Relaxed structures: NbRhSi

In NbRhSi, one Rh atom in 8 was replaced by Co, Pt or Au. All runs used one cell of 24 atoms, in which the atoms and the lattice relaxed.

NbRhSi (Pnma), relaxed in r2SCAN:
{"group": "Pnma", "cell": {"a": 6.411, "b": 3.749, "c": 7.305}, "sites": [["Nb", "4c", 0.0249, 0.25, 0.1737], ["Rh", "4c", 0.1445, 0.25, 0.5631], ["Si", "4c", 0.2307, 0.75, 0.376]]}

NbRhSi (Pnma), relaxed in PBEsol:
{"group": "Pnma", "cell": {"a": 6.369, "b": 3.738, "c": 7.275}, "sites": [["Nb", "4c", 0.0254, 0.25, 0.1742], ["Rh", "4c", 0.1447, 0.25, 0.5623], ["Si", "4c", 0.2316, 0.75, 0.3756]]}

Co substituting for Rh in NbRhSi (Pnma), 1 in 8, relaxed in r2SCAN:
24
Lattice="-6.3881 3.7355 -0.0076 6.3881 3.7355 0.0076 -0.0087 -3.7355 -7.2728" pbc="T T T"
Co -2.303 0.934 -6.822
Rh 4.115 0.934 -6.816
Si -4.653 0.934 -6.378
Si 1.72 0.934 -6.372
Nb -0.176 -0.918 -6.009
Nb -0.176 2.786 -6.009
Nb -3.345 2.78 -4.927
Nb 3.043 2.823 -4.919
Si -1.491 0.934 -4.597
Si 4.909 0.934 -4.53
Rh 0.92 0.934 -4.094
Rh 0.918 4.669 -4.095
Rh -0.932 -0.925 -3.17
Rh -0.932 2.793 -3.17
Si -4.913 2.8 -2.744
Si 1.475 2.804 -2.736
Nb -3.021 0.934 -2.38
Nb 3.351 0.934 -2.359
Nb 0.149 0.934 -1.26
Nb 0.139 4.669 -1.25
Si -1.735 2.848 -0.867
Si 4.653 2.756 -0.859
Rh -4.105 2.817 -0.458
Rh 2.283 2.786 -0.451

Co substituting for Rh in NbRhSi (Pnma), 1 in 8, relaxed in PBEsol:
24
Lattice="-6.3484 3.7228 -0.0068 6.3484 3.7228 0.0068 -0.0078 -3.7228 -7.2445" pbc="T T T"
Co -2.282 0.931 -6.8
Rh 4.093 0.931 -6.795
Si -4.627 0.931 -6.349
Si 1.705 0.931 -6.344
Nb -0.176 -0.916 -5.983
Nb -0.176 2.777 -5.983
Nb -3.328 2.773 -4.908
Nb 3.02 2.811 -4.901
Si -1.488 0.931 -4.583
Si 4.873 0.931 -4.516
Rh 0.915 0.931 -4.074
Rh 0.914 4.654 -4.075
Rh -0.928 -0.921 -3.163
Rh -0.928 2.783 -3.163
Si -4.877 2.79 -2.729
Si 1.471 2.794 -2.722
Nb -2.999 0.931 -2.367
Nb 3.332 0.931 -2.348
Nb 0.151 0.931 -1.257
Nb 0.144 4.654 -1.25
Si 4.631 2.746 -0.86
Si -1.718 2.839 -0.867
Rh -4.081 2.807 -0.451
Rh 2.267 2.777 -0.444

Pt substituting for Rh in NbRhSi (Pnma), 1 in 8, relaxed in r2SCAN:
24
Lattice="-6.4196 3.7501 0.0058 6.4196 3.7501 -0.0058 0.0067 -3.7501 -7.3225" pbc="T T T"
Rh 4.143 0.938 -6.866
Pt -2.257 0.938 -6.849
Si -4.713 0.938 -6.401
Si 1.733 0.938 -6.415
Nb -0.155 -0.94 -6.052
Nb -0.155 2.815 -6.052
Nb -3.376 2.829 -4.915
Nb 3.043 2.796 -4.921
Si 4.943 0.938 -4.583
Si -1.472 0.938 -4.531
Rh 0.931 0.938 -4.126
Rh 0.932 4.688 -4.125
Rh -0.923 -0.945 -3.202
Rh -0.923 2.82 -3.202
Si 1.481 2.812 -2.75
Si -4.938 2.813 -2.744
Nb -3.055 0.938 -2.394
Nb 3.373 0.938 -2.414
Nb 0.17 0.938 -1.274
Nb 0.169 4.688 -1.266
Si -1.721 2.787 -0.932
Si 4.699 2.838 -0.938
Rh -4.134 2.816 -0.455
Rh 2.286 2.809 -0.461

Pt substituting for Rh in NbRhSi (Pnma), 1 in 8, relaxed in PBEsol:
24
Lattice="-6.3771 3.739 0.0059 6.3771 3.739 -0.0059 0.0068 -3.739 -7.2918" pbc="T T T"
Pt -2.241 0.935 -6.827
Rh 4.117 0.935 -6.842
Si -4.689 0.935 -6.372
Si 1.716 0.935 -6.386
Nb -0.157 -0.936 -6.022
Nb -0.157 2.806 -6.022
Nb -3.357 2.818 -4.899
Nb 3.021 2.79 -4.905
Si 4.904 0.935 -4.566
Si -1.468 0.935 -4.514
Rh 0.927 0.935 -4.104
Rh 0.927 4.674 -4.102
Rh -0.918 -0.943 -3.194
Rh -0.918 2.812 -3.194
Si -4.899 2.805 -2.73
Si 1.478 2.803 -2.736
Nb -3.033 0.935 -2.38
Nb 3.355 0.935 -2.399
Nb 0.172 0.935 -1.274
Nb 0.171 4.674 -1.266
Si -1.704 2.778 -0.931
Si 4.673 2.83 -0.937
Rh 2.269 2.8 -0.453
Rh -4.108 2.808 -0.447

Au substituting for Rh in NbRhSi (Pnma), 1 in 8, relaxed in r2SCAN:
24
Lattice="-6.4321 3.753 0.0137 6.4321 3.753 -0.0137 0.0156 -3.753 -7.347" pbc="T T T"
Au -2.231 0.938 -6.863
Rh 4.155 0.938 -6.895
Si -4.754 0.938 -6.403
Si 1.742 0.938 -6.436
Nb -0.147 -0.949 -6.071
Nb -0.147 2.825 -6.071
Nb -3.386 2.828 -4.909
Nb 3.046 2.802 -4.923
Si 4.953 0.938 -4.618
Si -1.448 0.938 -4.496
Rh 0.951 0.938 -4.138
Rh 0.935 4.691 -4.134
Rh -0.915 -0.957 -3.218
Rh -0.915 2.834 -3.218
Si 1.488 2.815 -2.755
Si -4.944 2.814 -2.742
Nb 3.391 0.938 -2.458
Nb -3.068 0.938 -2.41
Nb 0.184 0.938 -1.285
Nb 0.172 4.691 -1.269
Si -1.72 2.761 -0.966
Si 4.712 2.869 -0.98
Rh 2.283 2.808 -0.459
Rh -4.149 2.822 -0.446

Au substituting for Rh in NbRhSi (Pnma), 1 in 8, relaxed in PBEsol:
24
Lattice="-6.3883 3.7423 0.0138 6.3883 3.7423 -0.0138 0.0157 -3.7423 -7.3155" pbc="T T T"
Rh 4.129 0.936 -6.871
Au -2.216 0.936 -6.839
Si -4.728 0.936 -6.375
Si 1.726 0.936 -6.407
Nb -0.149 -0.944 -6.039
Nb -0.149 2.815 -6.039
Nb -3.365 2.818 -4.895
Nb 3.023 2.795 -4.908
Si 4.913 0.936 -4.6
Si -1.445 0.936 -4.479
Rh 0.947 0.936 -4.116
Rh 0.931 4.678 -4.111
Rh -0.911 -0.955 -3.21
Rh -0.911 2.827 -3.21
Si -4.904 2.807 -2.728
Si 1.484 2.807 -2.742
Nb -3.044 0.936 -2.392
Nb 3.372 0.936 -2.442
Nb 0.186 0.936 -1.284
Nb 0.174 4.678 -1.27
Si -1.703 2.754 -0.962
Si 4.685 2.86 -0.976
Rh 2.266 2.799 -0.452
Rh -4.122 2.814 -0.438
